Crystal record: TiSi4C5 (Imm2)

This crystal was modelled from SnSi4C5 (Imm2; itself made from SiC by substitution) by replacing Sn by Ti.

Method
Structure relaxed by r2SCAN in the program VASP. Relaxed separately: PBEsol (VASP) and the machine-learned potential PET-MAD-S 1.6.

Computing times, on virtual CPUs of a shared server
Method | k-points | One run
r2SCAN (VASP) | 10×10×10 | not given
r2SCAN (GPAW) | 10×10×10 | 29 min on 8 CPUs
PBEsol (VASP) | 10×10×10 | not given
rSCAN (VASP) | 10×10×10 | not given
PET-MAD-S 1.6 | n/a | under 1 s on 1 CPU
One run is the wall time to compute the 10-atom cell from scratch, at fixed geometry with those k-points, plus any analysis of its bands, orbitals and charges, which differs between methods.

The formation energy's elemental references include diamond-cubic C.

Structure
The crystal is orthorhombic (Imm2). Its primitive cell in POSCAR format:
TiSi4C5
1.0
0 -3.1153 0
0 0 4.4235
-7.8898 1.5577 2.2117
C Si Ti
5 4 1
Direct
0.3921 0.6168 0.7841
0.2002 0.8047 0.4003
0 0.9674 0
0.7998 0.205 0.5997
0.6079 0.401 0.2159
0.1033 0.646 0.2066
0.8967 0.8525 0.7934
0.7022 0.0494 0.4044
0.2978 0.4538 0.5956
0.5 0.2533 0

Ti has 4 C at 2.01 to 2.04 Å; Si has 4 C at 1.87 to 1.91 Å.

Stability
At 0 K, PET-MAD-S 1.6 finds no imaginary vibration in a supercell of 80 atoms.

Properties
Property | r2SCAN | PBEsol | PET-MAD-S 1.6
Band gap (eV) | 1.53 | 1.18 | n/a
Formation energy (eV/atom) | −0.282 | −0.166 | −0.281
Volume per atom (Å³) | 10.87 | 10.84 | 10.86
Bulk modulus (GPa) | n/a | n/a | 208
Harmonic-mean electron mass (m_e) | 0.395 | 0.380 | n/a

In r2SCAN the gap is direct; the valence edge is mainly C p.